Computed properties of Mn4PtNi (Cmmm)

Mn4PtNi was built from Fe4PtNi (P2/m; itself made from Fe2Ni by substitution) by replacing Fe by Mn.

PBEsol: plane-wave DFT (our DFT code), gave the structure
MVS: meta-GGA DFT (VASP), at the PBEsol geometry
r2SCAN: meta-GGA DFT (our DFT code), relaxed for itself
LDA: plane-wave DFT (VASP), at the PBEsol geometry

Computing times, on virtual CPUs of a shared AMD EPYC server
Method | k-points | One run
PBEsol (our DFT code) | 10×10×10 | 1.7 min on 1 CPU
LDA (VASP) | 10×10×10 | not given
MVS (VASP) | 10×10×10 | not given
r2SCAN (our DFT code) | 10×10×10 | 49 s on 2 CPUs
One run is the wall time to compute the 6-atom cell from scratch, at fixed geometry with those k-points, plus any analysis of its bands, orbitals and charges, which differs between methods.

MVS is the meta-GGA “made very simple”, a forerunner of SCAN. The density of states is a broadened average over interpolated bands, and can be 20% or more from the value at the Fermi level itself. Bulk Mn4PtNi was computed with parallel spins. At its relaxed geometry under PBEsol, the lower of two antiparallel starts ends within 15 meV per magnetic atom, so the true order is left open. A review of the runs doubts the spin moment per atom and density of states from LDA (VASP), as the run may have ended in a false, metastable or unconverged electronic or spin state.

Spin moment per atom (μB): MVS gives 2.23, r2SCAN gives 2.87, LDA gives 0.23
Density of states at E_F (states/eV per atom): MVS gives 1.06, r2SCAN gives 0.66, LDA gives 1.63

The machine-learned potential SevenNet-l3i5 has no result, as it relaxes the parent to another structure.

At 0 K, PBEsol finds no imaginary vibration at the zone centre.

The crystal is orthorhombic (Cmmm). Its primitive cell in fractional coordinates:
a, b, c = 3.582, 3.56, 5.782 Å; α, β, γ = 90°, 108.04°, 90°
Mn 0.3296 0 0.6591
Mn 0.1689 0.5 0.3378
Mn 0.8311 0.5 0.6622
Mn 0.6704 0 0.3409
Ni 0 0 0
Pt 0.5 0.5 0